Magnetic moments of KNiHf2F11 (C2/m)

The starting structure is that of NaZr2TiF11 (C2/m), with Ti replaced by Ni, Zr replaced by Hf, and Na replaced by K.

VASP relaxed the atoms and the lattice in PBE+U, with PBE PAW potentials (F, K_sv, Ni_pv, Hf_pv), a 520 eV cutoff, Gaussian smearing of 0.05 eV, U = 6.2 eV on Ni d and 4×4×3 k-points along the computed cell's own vectors. r2SCAN was run once at that geometry, with no U, from the same starting spins. The spins are collinear and spin–orbit coupling is left out, so no moment has an orbital part. An atom's moment is the part within a sphere round it, so the atoms' moments needn't add up to the cell's. In a test, such moments on V to Ni lay typically 0.2 to 0.4 μB from measured ordered moments.

Computing times, on virtual CPUs of a shared server
Method | k-points | Work | Runs | Total CPU time
PBE+U (VASP) | 4×4×3 | 1 cell of 15 atoms, relaxed | 2 | 31 min
r2SCAN (VASP) | 4×4×3 | 1 cell of 15 atoms, fixed geometry | 1 | 60 min
A total includes any relaxation, mostly from another method's geometry, and further runs for band edges, spin states, other properties or references, whose cells and meshes can differ.

A machine-learned potential finds that the relaxed structure, once disturbed, distorts and gains about 6 meV per atom or more. The PBE+U formation energy is against the pure elements, each relaxed by the same method but with no U on Ni. It includes the fitted corrections of Wang et al. (2021) that the Materials Project uses: −0.462 eV for each F and −2.541 eV for each Ni. In a test on known compounds, such values lay typically 0.05 eV per atom from measured enthalpies, and over 0.18 in one case of ten. It doesn't show whether the crystal is stable against other compounds.

The crystal is monoclinic, C2/m (No. 12), with a = 9.331 Å, b = 7.012 Å, c = 7.715 Å, β = 114.6°. These and the sites are of the conventional cell, and the computed one has 15 atoms.

Element | Site | Position | Spin moment in PBE+U (μB) | Spin moment in r2SCAN (μB)
F | 8j | 0.0292, 0.2139, 0.3245 | 0.02 | 0.03
F | 2d | 0, 1/2, 1/2 | 0.00 | 0.00
F | 4g | 0, 0.3406, 0 | 0.00 | 0.00
F | 4i | 0.2392, 0, 0.6527 | 0.02 | 0.02
F | 4i | 0.2930, 0, 0.1278 | 0.00 | 0.00
K | 2a | 0, 0, 0 | 0.00 | 0.00
Ni | 2c | 0, 0, 1/2 | 1.86 | 1.80
Hf | 4i | 0.5210, 0, 0.2455 | 0.01 | 0.01

Net spin moment of the 15-atom cell: PBE+U gives 2.00 μB, r2SCAN gives 2.00 μB
Formation energy: PBE+U gives −3.683 eV/atom
Volume: PBE+U gives 15.30 Å³ per atom

In PBE+U the state given has parallel spins, and a gap at the computed k-points. Its spins started with sizes of 3 μB on Ni. The crystal was relaxed from a start with parallel spins. No other order was tried, so the true one is left open. The relaxation kept the symmetry of the atoms and their starting spins. Any distortions of under 0.02 Å were then averaged out.